Relaxed structures: Ag2In

Biaxial strain was applied to Ag2In in the (001) plane. Positive strain is tensile. Indices refer to the conventional cell of the ordered crystal (Cmcm). On the hexagonal axes of the simpler crystal in which Ag and In aren't told apart, (001) is of the type {0001}. The atoms and the rest of the lattice relaxed, so that the only stress is the imposed one.

Ag2In (Cmcm), relaxed in HISS:
{"group": "Cmcm", "cell": {"a": 9.038, "b": 5.241, "c": 4.845}, "sites": [["Ag", "8g", 0.1701, 0.1731, 0.75], ["In", "4c", 0, 0.3128, 0.25]]}

Ag2In (Cmcm), -1.5% biaxial strain in the (001) plane, relaxed in r2SCAN (doubtful: the k-mesh, or the interpolation on it, may be too coarse):
{"group": "Cmcm", "cell": {"a": 8.874, "b": 5.16, "c": 4.889}, "sites": [["Ag", "8g", 0.1703, 0.174, 0.25], ["In", "4c", 0, 0.3125, 0.75]]}

Ag2In (Cmcm), -1.5% biaxial strain in the (001) plane, relaxed in PBEsol (doubtful: the k-mesh, or the interpolation on it, may be too coarse):
{"group": "Cmcm", "cell": {"a": 8.758, "b": 5.091, "c": 4.859}, "sites": [["Ag", "8g", 0.17, 0.1756, 0.25], ["In", "4c", 0, 0.3106, 0.75]]}

Ag2In (Cmcm), -1.5% biaxial strain in the (001) plane, relaxed in HISS:
{"group": "Cmcm", "cell": {"a": 8.903, "b": 5.16, "c": 4.927}, "sites": [["Ag", "8g", 0.1697, 0.1755, 0.25], ["In", "4c", 0, 0.3116, 0.75]]}

Ag2In (Cmcm), -1.5% biaxial strain in the (001) plane, relaxed in HSE06:
{"group": "Cmcm", "cell": {"a": 8.923, "b": 5.173, "c": 4.941}, "sites": [["Ag", "8g", 0.1701, 0.1767, 0.25], ["In", "4c", 0, 0.3095, 0.75]]}

Ag2In (Cmcm), -0.75% biaxial strain in the (001) plane, relaxed in r2SCAN (doubtful: the k-mesh, or the interpolation on it, may be too coarse):
{"group": "Cmcm", "cell": {"a": 8.942, "b": 5.2, "c": 4.848}, "sites": [["Ag", "8g", 0.1706, 0.1727, 0.75], ["In", "4c", 0, 0.3128, 0.25]]}

Ag2In (Cmcm), -0.75% biaxial strain in the (001) plane, relaxed in PBEsol (doubtful: the k-mesh, or the interpolation on it, may be too coarse):
{"group": "Cmcm", "cell": {"a": 8.824, "b": 5.129, "c": 4.815}, "sites": [["Ag", "8g", 0.1703, 0.1741, 0.75], ["In", "4c", 0, 0.311, 0.25]]}

Ag2In (Cmcm), -0.75% biaxial strain in the (001) plane, relaxed in HISS:
{"group": "Cmcm", "cell": {"a": 8.971, "b": 5.2, "c": 4.885}, "sites": [["Ag", "8g", 0.1699, 0.1744, 0.75], ["In", "4c", 0, 0.312, 0.25]]}

Ag2In (Cmcm), -0.75% biaxial strain in the (001) plane, relaxed in HSE06:
{"group": "Cmcm", "cell": {"a": 8.991, "b": 5.213, "c": 4.899}, "sites": [["Ag", "8g", 0.1703, 0.1753, 0.25], ["In", "4c", 0, 0.3098, 0.75]]}

Ag2In (Cmcm), +0.75% biaxial strain in the (001) plane, relaxed in r2SCAN (doubtful: the k-mesh, or the interpolation on it, may be too coarse):
{"group": "Cmcm", "cell": {"a": 9.077, "b": 5.278, "c": 4.779}, "sites": [["Ag", "8g", 0.1713, 0.1707, 0.75], ["In", "4c", 0, 0.3127, 0.25]]}

Ag2In (Cmcm), +0.75% biaxial strain in the (001) plane, relaxed in PBEsol (doubtful: the k-mesh, or the interpolation on it, may be too coarse):
{"group": "Cmcm", "cell": {"a": 8.958, "b": 5.207, "c": 4.745}, "sites": [["Ag", "8g", 0.171, 0.1718, 0.25], ["In", "4c", 0, 0.311, 0.75]]}

Ag2In (Cmcm), +0.75% biaxial strain in the (001) plane, relaxed in HISS:
{"group": "Cmcm", "cell": {"a": 9.107, "b": 5.278, "c": 4.818}, "sites": [["Ag", "8g", 0.1704, 0.1725, 0.25], ["In", "4c", 0, 0.3126, 0.75]]}

Ag2In (Cmcm), +0.75% biaxial strain in the (001) plane, relaxed in HSE06:
{"group": "Cmcm", "cell": {"a": 9.127, "b": 5.292, "c": 4.826}, "sites": [["Ag", "8g", 0.171, 0.1729, 0.25], ["In", "4c", 0, 0.3101, 0.75]]}

Ag2In (Cmcm), +1.5% biaxial strain in the (001) plane, relaxed in r2SCAN (doubtful: the k-mesh, or the interpolation on it, may be too coarse):
{"group": "Cmcm", "cell": {"a": 9.145, "b": 5.318, "c": 4.75}, "sites": [["Ag", "8g", 0.1716, 0.1698, 0.75], ["In", "4c", 0, 0.3125, 0.25]]}

Ag2In (Cmcm), +1.5% biaxial strain in the (001) plane, relaxed in PBEsol (doubtful: the k-mesh, or the interpolation on it, may be too coarse):
{"group": "Cmcm", "cell": {"a": 9.024, "b": 5.246, "c": 4.716}, "sites": [["Ag", "8g", 0.1714, 0.1708, 0.75], ["In", "4c", 0, 0.3106, 0.25]]}

Ag2In (Cmcm), +1.5% biaxial strain in the (001) plane, relaxed in HISS:
{"group": "Cmcm", "cell": {"a": 9.175, "b": 5.317, "c": 4.789}, "sites": [["Ag", "8g", 0.1707, 0.1718, 0.75], ["In", "4c", 0, 0.3122, 0.25]]}

Ag2In (Cmcm), +1.5% biaxial strain in the (001) plane, relaxed in HSE06:
{"group": "Cmcm", "cell": {"a": 9.195, "b": 5.331, "c": 4.794}, "sites": [["Ag", "8g", 0.1714, 0.1719, 0.25], ["In", "4c", 0, 0.3097, 0.75]]}

Ag2In (Cmcm), +1.5% biaxial strain in the (001) plane, other dimensions held, relaxed in r2SCAN (doubtful: the k-mesh, or the interpolation on it, may be too coarse):
{"group": "Cmcm", "cell": {"a": 9.145, "b": 5.318, "c": 4.811}, "sites": [["Ag", "8g", 0.1718, 0.1705, 0.75], ["In", "4c", 0, 0.3118, 0.25]]}

Ag2In (Cmcm), +1.5% biaxial strain in the (001) plane, other dimensions held, relaxed in PBEsol (doubtful: the k-mesh, or the interpolation on it, may be too coarse):
{"group": "Cmcm", "cell": {"a": 9.024, "b": 5.246, "c": 4.777}, "sites": [["Ag", "8g", 0.1716, 0.172, 0.75], ["In", "4c", 0, 0.3095, 0.25]]}

Ag2In (Cmcm), +1.5% biaxial strain in the (001) plane, other dimensions held, relaxed in HISS:
{"group": "Cmcm", "cell": {"a": 9.175, "b": 5.317, "c": 4.844}, "sites": [["Ag", "8g", 0.1708, 0.1725, 0.75], ["In", "4c", 0, 0.3115, 0.25]]}

Ag2In (Cmcm), +1.5% biaxial strain in the (001) plane, other dimensions held, relaxed in HSE06:
{"group": "Cmcm", "cell": {"a": 9.195, "b": 5.331, "c": 4.858}, "sites": [["Ag", "8g", 0.1715, 0.1729, 0.25], ["In", "4c", 0, 0.3088, 0.75]]}
